Relaxed structures: CoNiGeSi

In CoNiGeSi, every Co atom was replaced by V, Ru or Ir. Each began in the structure of CoNiGeSi, and the atoms and the lattice relaxed within its symmetry.

VNiGeSi (Pm), relaxed in PBE (SIESTA):
{"group": "Pm", "cell": {"a": 5.638, "b": 3.235, "c": 6.163, "beta": 90.46}, "sites": [["Ge", "1b", 0.3251, 0.5, 0.0629], ["Ge", "1b", 0.8387, 0.5, 0.4201], ["Ni", "1a", 0.0058, 0, 0.1872], ["Ni", "1b", 0.9921, 0.5, 0.8063], ["Si", "1a", 0.1584, 0, 0.581], ["Si", "1a", 0.6899, 0, 0.9324], ["V", "1a", 0.4941, 0, 0.347], ["V", "1b", 0.4959, 0.5, 0.6631]]}

RuNiGeSi (Pm), relaxed in PBEsol (VASP):
{"group": "Pm", "cell": {"a": 5.577, "b": 3.041, "c": 6.263, "beta": 90.43}, "sites": [["Ge", "1b", 0.3029, 0.5, 0.9447], ["Ge", "1b", 0.8217, 0.5, 0.5644], ["Ni", "1a", 0.0016, 0, 0.8094], ["Ni", "1b", 0.9923, 0.5, 0.1997], ["Ru", "1a", 0.5019, 0, 0.694], ["Ru", "1b", 0.4967, 0.5, 0.3016], ["Si", "1a", 0.1903, 0, 0.4313], ["Si", "1a", 0.6926, 0, 0.055]]}

RuNiGeSi (Pm), relaxed in PBE (SIESTA):
{"group": "Pm", "cell": {"a": 5.664, "b": 3.08, "c": 6.354, "beta": 90.48}, "sites": [["Ge", "1b", 0.3031, 0.5, 0.9446], ["Ge", "1b", 0.8225, 0.5, 0.5641], ["Ni", "1a", 0.0002, 0, 0.8107], ["Ni", "1b", 0.9921, 0.5, 0.2002], ["Ru", "1a", 0.501, 0, 0.6933], ["Ru", "1b", 0.4969, 0.5, 0.3011], ["Si", "1a", 0.1911, 0, 0.4309], ["Si", "1a", 0.6931, 0, 0.0552]]}

IrNiGeSi (Pm), relaxed in PBEsol (VASP):
{"group": "Pm", "cell": {"a": 5.221, "b": 3.523, "c": 6.031, "beta": 90.12}, "sites": [["Ge", "1b", 0.3029, 0.5, 0.0783], ["Ge", "1b", 0.8241, 0.5, 0.4114], ["Ir", "1a", 0.5014, 0, 0.3029], ["Ir", "1b", 0.4972, 0.5, 0.7021], ["Ni", "1a", 0.0047, 0, 0.1984], ["Ni", "1b", 0.9919, 0.5, 0.7914], ["Si", "1a", 0.1898, 0, 0.5919], ["Si", "1a", 0.6881, 0, 0.9236]]}

IrNiGeSi (Pm), relaxed in PBE (SIESTA):
{"group": "Pm", "cell": {"a": 5.301, "b": 3.564, "c": 6.095, "beta": 90.01}, "sites": [["Ge", "1b", 0.3023, 0.5, 0.0802], ["Ge", "1b", 0.8254, 0.5, 0.4107], ["Ir", "1a", 0.5006, 0, 0.3046], ["Ir", "1b", 0.4982, 0.5, 0.7027], ["Ni", "1a", 0.003, 0, 0.1935], ["Ni", "1b", 0.9923, 0.5, 0.7919], ["Si", "1a", 0.1915, 0, 0.5934], ["Si", "1a", 0.6866, 0, 0.923]]}

IrNiGeSi (Pm), held on the lattice of CoNiGeSi, relaxed in PBEsol (VASP):
{"group": "Pm", "cell": {"a": 5.243, "b": 3.208, "c": 5.835, "beta": 90.27}, "sites": [["Ge", "1b", 0.3033, 0.5, 0.0683], ["Ge", "1b", 0.8364, 0.5, 0.4212], ["Ir", "1a", 0.5054, 0, 0.3071], ["Ir", "1b", 0.4943, 0.5, 0.6967], ["Ni", "1a", 0.0075, 0, 0.1855], ["Ni", "1b", 0.9864, 0.5, 0.8063], ["Si", "1a", 0.1765, 0, 0.582], ["Si", "1a", 0.6901, 0, 0.933]]}

IrNiGeSi (Pm), held on the lattice of CoNiGeSi, relaxed in PBE (SIESTA):
{"group": "Pm", "cell": {"a": 5.36, "b": 3.211, "c": 5.94, "beta": 90.3}, "sites": [["Ge", "1b", 0.3025, 0.5, 0.0664], ["Ge", "1b", 0.8366, 0.5, 0.4232], ["Ir", "1a", 0.5045, 0, 0.3079], ["Ir", "1b", 0.4954, 0.5, 0.6975], ["Ni", "1a", 0.0061, 0, 0.183], ["Ni", "1b", 0.9865, 0.5, 0.8063], ["Si", "1a", 0.1792, 0, 0.5804], ["Si", "1a", 0.6893, 0, 0.9353]]}
